Trigonal MgLaSc2Pd4 from first principles

The starting structure is a calculated one from the Alexandria database (agm004806507).

Method
r2SCAN: meta-GGA DFT (our DFT code), gave the structure
HSE06: hybrid DFT (our DFT code), at the r2SCAN geometry
PBEsol: plane-wave DFT (our DFT code), relaxed for itself
PET-OMAD-S: machine-learned potential, relaxed for itself

Computing times, on virtual CPUs of a shared AMD EPYC server
Method | k-points | One run
r2SCAN (our DFT code) | 10×10×10 | 79 s on 2 CPUs
r2SCAN (VASP) | 10×10×10 | not given
PBEsol (our DFT code) | 10×10×10 | 82 s on 1 CPU
r2SCAN+D3(BJ)-ATM (our DFT code) | 10×10×10 | 1.9 min on 1 CPU
HSE06 (our DFT code) | 10×10×10 | 65 s on 16 CPUs
HSE03 (our DFT code) | 10×10×10 | 68 s on 16 CPUs
PET-OMAD-S | n/a | under 1 s on 1 CPU
One run is the wall time to compute the 8-atom cell from scratch, at fixed geometry with those k-points, plus any analysis of its bands, orbitals and charges, which differs between methods.

HSE06 tends to make a metal's bands too wide and its moments too large, so a GGA is often nearer to measurement. The density of states is a broadened average over interpolated bands, and can be 20% or more from the value at the Fermi level itself.

Properties
Formation energy (eV/atom): r2SCAN gives −0.810, PBEsol gives −0.762, PET-OMAD-S gives −0.792
Volume per atom (Å³): r2SCAN gives 19.85, PBEsol gives 19.13, PET-OMAD-S gives 19.11
Bulk modulus (GPa): PBEsol gives 84, PET-OMAD-S gives 83
Density of states at E_F (states/eV per atom): r2SCAN gives 0.65, HSE06 gives 0.57, PBEsol gives 0.67
Shear modulus (GPa): PBEsol gives 27, PET-OMAD-S gives 27
Debye temperature from elasticity (K): PBEsol gives 241, PET-OMAD-S gives 238
Highest phonon at Γ (cm⁻¹): PBEsol gives 308, PET-OMAD-S gives 312

It has no band gap in r2SCAN. It has none in HSE06 or HSE03 either.

Stability
At 0 K, PBEsol finds no imaginary vibration at the zone centre.

Structure
The crystal is trigonal, R-3m (No. 166, hexagonal axes), with a = 4.545 Å, c = 26.620 Å. Its sites are Mg 3b (0, 0, 1/2); Sc 6c (0, 0, 0.2362); Pd 6c (0, 0, 0.1311), 6c (0, 0, 0.3996); La 3a (0, 0, 0).